Crystal record: La3LuBiSb3 (Amm2)

La3LuBiSb3 was built from La3YSb4 (Cmmm) by replacing 25% of the Sb by Bi in an ordered pattern, then replacing Y by Lu.

VASP relaxed the cell in r2SCAN, with PBE PAW potentials (Sb, La, Lu, Bi_d), a 500 eV cutoff, Gaussian smearing of 0.1 eV. A copy was also relaxed with PBEsol (VASP), the machine-learned potential PET-OMat-S and GAM (VASP).

Computing times, on virtual CPUs of a shared Intel Xeon server
Method | k-points | One run
r2SCAN (VASP) | 5×5×9 | not given
r2SCAN (GPAW) | 5×5×9 | 61 min on 8 CPUs
PBEsol (VASP) | 5×5×9 | not given
GAM (VASP) | 5×5×9 | not given
LAK (VASP) | 5×5×9 | not given
HSE06 (VASP) | 4×4×8 | not given
HSEsol (VASP) | 4×4×8 | not given
PET-OMat-S | n/a | under 1 s on 1 CPU
One run is the wall time to compute the 8-atom cell from scratch, at fixed geometry with those k-points, plus any analysis of its bands, orbitals and charges, which differs between methods. HSE06 (VASP) takes its exact exchange from every second k-point along each axis. HSEsol (VASP) takes its exact exchange from every second k-point along each axis.

GAM is a nonseparable gradient functional of the Minnesota family, made for molecules, including those with transition metals. The density of states is a broadened average over interpolated bands, and can be 20% or more from the value at the Fermi level itself.

The crystal is orthorhombic, Amm2 (No. 38), with a = 4.580 Å, b = 12.946 Å, c = 9.145 Å. Its sites are Lu 2a (0, 0, 0.503); Bi 2b (1/2, 0, 0.262); Sb 2b (1/2, 0, 0.738), 4d (0, 0.2438, 0.500); La 2a (0, 0, 0.997), 4e (1/2, 0.2514, 0.250).

Formation energy (eV/atom): r2SCAN gives −1.379, PBEsol gives −1.124, PET-OMat-S gives −1.121, GAM gives −0.662
Volume per atom (Å³): r2SCAN gives 33.89, PBEsol gives 32.33, PET-OMat-S gives 33.90, GAM gives 35.54
Bulk modulus (GPa): PET-OMat-S gives 51
Density of states at E_F (states/eV per atom): r2SCAN gives 0.09, PBEsol gives 0.15, GAM gives 0.16

It has no band gap in r2SCAN. It has none in HSE06 or HSEsol either. LDA in the program GPAW has no result, as it didn't converge within the allowed steps.

At 0 K, PET-OMat-S finds no imaginary vibration in a supercell of 64 atoms.